Relaxed structures: PdSeS

Biaxial strain was applied to PdSeS in the (001) plane. Positive strain is tensile. Indices refer to the conventional cell of the ordered crystal (P21/c). The atoms and the rest of the lattice relaxed, so that the only stress is the imposed one.

PdSeS (P21/c), -0.5% biaxial strain in the (001) plane, relaxed in rev-vdW-DF2 (VASP):
{"group": "P2_1/c", "cell": {"a": 5.726, "b": 7.359, "c": 5.7, "beta": 90.43}, "sites": [["Pd", "2a", 0, 0, 0], ["Pd", "2d", 0.5, 0, 0.5], ["S", "4e", 0.3883, 0.5776, 0.6086], ["Se", "4e", 0.1121, 0.1099, 0.6075]]}

PdSeS (P21/c), +0.5% biaxial strain in the (001) plane, relaxed in rev-vdW-DF2 (VASP):
{"group": "P2_1/c", "cell": {"a": 5.784, "b": 7.433, "c": 5.673, "beta": 90.45}, "sites": [["Pd", "2a", 0, 0, 0], ["Pd", "2d", 0.5, 0, 0.5], ["S", "4e", 0.3872, 0.5763, 0.6083], ["Se", "4e", 0.1138, 0.1079, 0.607]]}

PdSeS (P21/c), +1% biaxial strain in the (001) plane, relaxed in rev-vdW-DF2 (VASP):
{"group": "P2_1/c", "cell": {"a": 5.813, "b": 7.47, "c": 5.661, "beta": 90.46}, "sites": [["Pd", "2a", 0, 0, 0], ["Pd", "2d", 0.5, 0, 0.5], ["S", "4e", 0.3868, 0.5757, 0.6081], ["Se", "4e", 0.1146, 0.107, 0.6068]]}

PdSeS (P21/c), +1% biaxial strain in the (001) plane, other dimensions held, relaxed in rev-vdW-DF2 (VASP):
{"group": "P2_1/c", "cell": {"a": 5.813, "b": 7.47, "c": 5.685, "beta": 90.44}, "sites": [["Pd", "2a", 0, 0, 0], ["Pd", "2d", 0.5, 0, 0.5], ["S", "4e", 0.3868, 0.5751, 0.6086], ["Se", "4e", 0.1145, 0.1064, 0.6075]]}
